Relaxed structures: Zr4TiC5

Films of Zr4TiC5 were cut with (001) or (110) faces. Each has the bulk's composition, and bare surfaces. Indices refer to the conventional cell of the ordered crystal (I4/mmm). On the cubic axes of the simpler crystal in which Ti and Zr aren't told apart, (001) is of the type {100} and (110) is of the type {100}. The in-plane lattice was held at the bulk's, and all atoms relaxed.

Zr4TiC5 (I4/mmm), relaxed in r2SCAN+SOC:
{"group": "I4/mmm", "cell": {"a": 3.292, "c": 23.162}, "sites": [["C", "2b", 0, 0, 0.5], ["C", "4e", 0, 0, 0.0955], ["C", "4e", 0, 0, 0.3008], ["Ti", "2a", 0, 0, 0], ["Zr", "4e", 0, 0, 0.1988], ["Zr", "4e", 0, 0, 0.4034]]}

The (001) surface of Zr4TiC5 (I4/mmm), 11.5 Å film, relaxed in r2SCAN:
10
Lattice="3.2925 0 0 0 3.2925 0 0 0 22.1491" pbc="T T F"
C 0 0 6.47
Zr 1.646 1.646 6.551
Zr 0 0 8.849
C 1.646 1.646 8.836
C 0 0 11.075
Ti 1.646 1.646 11.075
Zr 0 0 13.3
C 1.646 1.646 13.313
Zr 1.646 1.646 15.599
C 0 0 15.679

The (001) surface of Zr4TiC5 (I4/mmm), 11.5 Å film, relaxed in PBEsol:
10
Lattice="3.2625 0 0 0 3.2625 0 0 0 22.1491" pbc="T T F"
C 0 0 6.493
Zr 1.631 1.631 6.587
Zr 0 0 8.864
C 1.631 1.631 8.852
C 0 0 11.075
Ti 1.631 1.631 11.075
Zr 0 0 13.285
C 1.631 1.631 13.297
Zr 1.631 1.631 15.562
C 0 0 15.656

The (001) surface of Zr4TiC5 (I4/mmm), 11.5 Å film, relaxed in r2SCAN+SOC:
10
Lattice="3.2923 0 0 0 3.2923 0 0 0 22.1491" pbc="T T F"
C 0 0 6.47
Zr 1.646 1.646 6.551
Zr 0 0 8.849
C 1.646 1.646 8.836
C 0 0 11.075
Ti 1.646 1.646 11.075
Zr 0 0 13.3
C 1.646 1.646 13.313
Zr 1.646 1.646 15.598
C 0 0 15.679

The (110) surface of Zr4TiC5 (I4/mmm), 9.2 Å film, relaxed in r2SCAN+SOC:
40
Lattice="11.8127 -0.0013 0 -0.9171 4.5648 0 0 0 19.9208" pbc="T T F"
Zr 2.183 0.439 6.534
C 4.523 0.909 6.46
Zr 6.842 1.375 6.506
C 9.199 1.848 6.489
C 1.696 2.715 6.489
Zr 4.053 3.189 6.506
C 6.372 3.655 6.46
Zr 8.713 4.125 6.534
C 0 0 6.675
Ti -0.459 2.282 6.761
Ti 0 0 8.824
C 2.202 0.442 8.793
Zr 4.525 0.909 8.787
C 6.824 1.371 8.764
Zr 9.128 1.834 8.827
C -0.459 2.282 8.829
Zr 1.767 2.73 8.827
C 4.072 3.193 8.764
Zr 6.371 3.654 8.787
C 8.693 4.121 8.793
C 0 0 11.091
Zr 2.226 0.447 11.093
Zr 6.829 1.372 11.134
C 9.152 1.839 11.128
Ti -0.459 2.282 11.097
C 1.744 2.725 11.128
Zr 4.066 3.191 11.134
Zr 8.67 4.116 11.093
C 4.53 0.91 11.157
C 6.365 3.653 11.157
Ti 0 0 13.16
C -0.459 2.282 13.246
C 2.155 0.433 13.432
Zr 4.512 0.906 13.415
Zr 9.171 1.843 13.386
Zr 1.724 2.721 13.386
Zr 6.384 3.657 13.415
C 8.741 4.131 13.432
C 6.831 1.372 13.46
C 4.065 3.191 13.46
